Relaxed structures: CrWN2

In CrWN2, one W atom in 8 was replaced by Ti, Nb or Mo. All runs used one cell of 32 atoms, in which the atoms and the lattice relaxed.

Ti substituting for W in CrWN2 (Cm), 1 in 8, spin-polarized, relaxed in PBEsol:
32
Lattice="0 -3.2776 -5.2398 -5.7546 4.8986 0.0112 5.7546 4.8986 0.0112" pbc="T T T"
Cr -1.436 -0.823 -5.233
Cr 1.436 -0.823 -5.233
Cr -2.884 1.627 -5.217
Cr 2.884 1.627 -5.217
Cr -1.431 4.076 -5.203
Cr 1.431 4.076 -5.203
Cr 0 6.482 -5.188
N 0 3.238 -3.957
N 0 -1.641 -3.948
N -1.425 0.813 -3.949
N 1.425 0.813 -3.949
N -2.873 3.262 -3.938
N 2.873 3.262 -3.938
N -1.463 5.718 -3.946
N 1.463 5.718 -3.946
W 0 -0.008 -2.616
W -4.316 2.435 -2.611
W 4.316 2.435 -2.611
W -1.43 2.453 -2.614
W 1.43 2.453 -2.614
W -2.873 4.898 -2.606
Ti 0 4.899 -2.646
W 2.873 4.898 -2.606
N -1.435 0.804 -1.273
N 1.435 0.804 -1.273
N -2.876 3.255 -1.268
N 0 3.265 -1.273
N 2.876 3.255 -1.268
N -1.433 5.704 -1.267
N 1.433 5.704 -1.267
N 0 8.142 -1.262
Cr 0 4.926 -0.027

Nb substituting for W in CrWN2 (Cm), 1 in 8, spin-polarized, relaxed in PBEsol:
32
Lattice="0 -3.2913 -5.2606 -5.7717 4.9189 0.0113 5.7717 4.9189 0.0113" pbc="T T T"
Cr -1.437 -0.834 -5.249
Cr 1.437 -0.834 -5.249
Cr -2.89 1.643 -5.242
Cr 2.89 1.643 -5.242
Cr -1.448 4.1 -5.232
Cr 1.448 4.1 -5.232
Cr 0 6.545 -5.217
N 0 -1.647 -3.957
N -1.434 0.81 -3.961
N 1.434 0.81 -3.961
N 0 3.228 -3.979
N -2.882 3.276 -3.95
N 2.882 3.276 -3.95
N -1.485 5.755 -3.967
N 1.485 5.755 -3.967
Nb 0 4.917 -2.651
W 0 -0.009 -2.627
W -1.442 2.448 -2.625
W 1.442 2.448 -2.625
W -4.322 2.458 -2.62
W 4.322 2.458 -2.62
W -2.89 4.916 -2.618
W 2.89 4.916 -2.618
N -1.439 0.803 -1.285
N 1.439 0.803 -1.285
N 0 3.246 -1.274
N -2.881 3.269 -1.278
N 2.881 3.269 -1.278
N -1.457 5.737 -1.267
N 1.457 5.737 -1.267
N 0 8.183 -1.267
Cr 0 4.928 0.001

Mo substituting for W in CrWN2 (Cm), 1 in 8, spin-polarized, relaxed in PBEsol:
32
Lattice="0 -3.2833 -5.2648 -5.75 4.9089 0.0101 5.75 4.9089 0.0101" pbc="T T T"
Cr -1.436 -0.818 -5.257
Cr 1.436 -0.818 -5.257
Cr -2.876 1.638 -5.249
Cr 2.876 1.638 -5.249
Cr -1.439 4.096 -5.234
Cr 1.439 4.096 -5.234
Cr 0 6.532 -5.226
N 0 -1.647 -3.964
N -1.435 0.809 -3.962
N 1.435 0.809 -3.962
N -2.875 3.268 -3.955
N 0 3.25 -3.971
N 2.875 3.268 -3.955
N -1.453 5.731 -3.96
N 1.453 5.731 -3.96
W 0 -0.009 -2.63
W -4.31 2.446 -2.626
W -1.432 2.45 -2.633
W 1.432 2.45 -2.633
W 4.31 2.446 -2.626
W -2.873 4.906 -2.623
Mo 0 4.904 -2.629
W 2.873 4.906 -2.623
N -1.437 0.805 -1.29
N 1.437 0.805 -1.29
N 0 3.244 -1.28
N -2.87 3.261 -1.288
N 2.87 3.261 -1.288
N -1.445 5.719 -1.274
N 1.445 5.719 -1.274
N 0 8.164 -1.273
Cr 0 4.915 -0.006
